Relaxed structures: Sn3Si4Ge7

One point defect at a time was put into Sn3Si4Ge7: Ge-on-Si antisite (site 2 of 2); Ge vacancy (site 1 of 4); Sn vacancy (site 2 of 2). The perfect cell has 28 atoms. Its lattice was held, and the atoms relaxed.

Sn3Si4Ge7 (I-4m2), relaxed in PBE (VASP):
{"group": "I-4m2", "cell": {"a": 4.136, "c": 41.073}, "sites": [["Ge", "2d", 0, 0.5, 0.75], ["Ge", "4f", 0, 0.5, 0.0397], ["Ge", "4f", 0, 0.5, 0.1708], ["Ge", "4f", 0, 0.5, 0.6052], ["Si", "4e", 0, 0, 0.0722], ["Si", "4e", 0, 0, 0.3617], ["Sn", "2b", 0, 0, 0.5], ["Sn", "4e", 0, 0, 0.2106]]}

A neutral Ge-on-Si antisite (site 2 of 2) in Sn3Si4Ge7 (I-4m2), 28-atom cell, relaxed in PBE (VASP):
28
Lattice="-4.1364 4.1364 0 -4.1364 -4.1364 0 2.0682 2.0682 20.5365" pbc="T T T"
Sn -2.068 -2.068 0.027
Sn -2.068 2.068 0.003
Ge -4.143 -2.067 1.64
Ge -4.13 2.067 1.64
Si -4.136 0 2.973
Si 0 0 2.968
Ge -6.207 0.002 4.321
Ge -2.066 -0.002 4.321
Si -2.068 -2.068 5.675
Si -2.068 2.068 5.672
Ge -4.137 -2.059 7.006
Ge -4.135 2.059 7.006
Sn 0 0 8.62
Sn -4.136 0 8.652
Ge -2.053 -0.001 10.248
Ge -2.084 4.137 10.248
Sn -2.068 -2.068 11.862
Sn -2.068 2.068 11.86
Ge -4.136 2.027 13.49
Ge 0 2.109 13.49
Si -4.136 0 14.862
Ge 0 0 14.856
Ge -2.102 0.001 16.247
Ge -2.035 4.135 16.247
Si -2.068 -2.068 17.594
Si -2.068 2.068 17.596
Ge -4.138 2.08 18.927
Ge 0.001 2.057 18.927

A neutral Ge vacancy (site 1 of 4) in Sn3Si4Ge7 (I-4m2), 28-atom cell, relaxed in PBE (VASP):
27
Lattice="-4.1364 4.1364 0 -4.1364 -4.1364 0 2.0682 2.0682 20.5365" pbc="T T T"
Ge -4.155 -2.005 1.538
Ge -4.159 2.163 1.509
Si -0.018 0.049 2.908
Si -4.156 0.058 2.893
Ge -6.22 0.009 4.297
Ge -2.091 0.016 4.293
Si -2.087 -2.08 5.678
Si -2.084 2.05 5.697
Ge -4.14 -2.14 7.06
Ge -4.166 2 7.057
Sn -4.172 -0.098 8.735
Sn -4.13 4.037 8.739
Ge -2.084 -0.14 10.381
Ge -2.081 3.858 10.434
Sn -6.218 1.865 11.943
Sn -2.081 1.79 12.182
Ge -4.286 1.687 13.794
Ge 0.123 1.686 13.794
Si -4.245 -0.413 15.169
Si -4.048 3.723 15.17
Ge -2.079 0.253 16.24
Si -2.076 2.775 16.654
Si -2.077 -1.213 18.161
Ge -3.929 2.289 18.609
Ge -0.227 2.294 18.611
Sn -0.051 0.21 20.349
Sn -4.128 0.211 20.355

A neutral Sn vacancy (site 2 of 2) in Sn3Si4Ge7 (I-4m2), 28-atom cell, spin-polarized, relaxed in PBE (VASP):
{"group": "C222", "cell": {"a": 5.85, "b": 41.073, "c": 5.85}, "sites": [["Ge", "4k", 0.25, 0.25, 0.2509], ["Ge", "8l", 0.2198, 0.4655, 0.7802], ["Ge", "8l", 0.2454, 0.1016, 0.2549], ["Ge", "8l", 0.2488, 0.3314, 0.7518], ["Si", "4g", 0, 0.0678, 0], ["Si", "4g", 0, 0.3651, 0], ["Si", "4h", 0, 0.1361, 0.5], ["Si", "4h", 0, 0.4322, 0.5], ["Sn", "2d", 0, 0, 0.5], ["Sn", "4g", 0, 0.2098, 0], ["Sn", "4h", 0, 0.2904, 0.5]]}
